Relaxed structures: Y2Sc5GaN8

In Y2Sc5GaN8, every Sc atom was replaced by Al or Lu. Each began in the structure of Y2Sc5GaN8, and the atoms and the lattice relaxed within its symmetry.

Y2Al5GaN8 (P4/mmm), unstable to distortion according to a learned potential, relaxed in PBEsol:
{"group": "P4/mmm", "cell": {"a": 4.472, "c": 8.284}, "sites": [["Al", "1b", 0, 0, 0.5], ["Al", "4i", 0, 0.5, 0.2505], ["Ga", "1c", 0.5, 0.5, 0], ["N", "2e", 0, 0.5, 0.5], ["N", "2f", 0, 0.5, 0], ["N", "2g", 0, 0, 0.2714], ["N", "2h", 0.5, 0.5, 0.2321], ["Y", "1a", 0, 0, 0], ["Y", "1d", 0.5, 0.5, 0.5]]}

Y2Lu5GaN8 (P4/mmm), unstable to distortion according to a learned potential, relaxed in r2SCAN:
{"group": "P4/mmm", "cell": {"a": 4.756, "c": 9.397}, "sites": [["Ga", "1c", 0.5, 0.5, 0], ["Lu", "1b", 0, 0, 0.5], ["Lu", "4i", 0, 0.5, 0.2441], ["N", "2e", 0, 0.5, 0.5], ["N", "2f", 0, 0.5, 0], ["N", "2g", 0, 0, 0.2518], ["N", "2h", 0.5, 0.5, 0.2365], ["Y", "1a", 0, 0, 0], ["Y", "1d", 0.5, 0.5, 0.5]]}

Y2Al5GaN8 (P4/mmm), held on the lattice of Y2Sc5GaN8, relaxed in PBEsol:
{"group": "P4/mmm", "cell": {"a": 4.588, "c": 8.996}, "sites": [["Al", "1b", 0, 0, 0.5], ["Al", "4i", 0, 0.5, 0.252], ["Ga", "1c", 0.5, 0.5, 0], ["N", "2e", 0, 0.5, 0.5], ["N", "2f", 0, 0.5, 0], ["N", "2g", 0, 0, 0.2721], ["N", "2h", 0.5, 0.5, 0.2334], ["Y", "1a", 0, 0, 0], ["Y", "1d", 0.5, 0.5, 0.5]]}
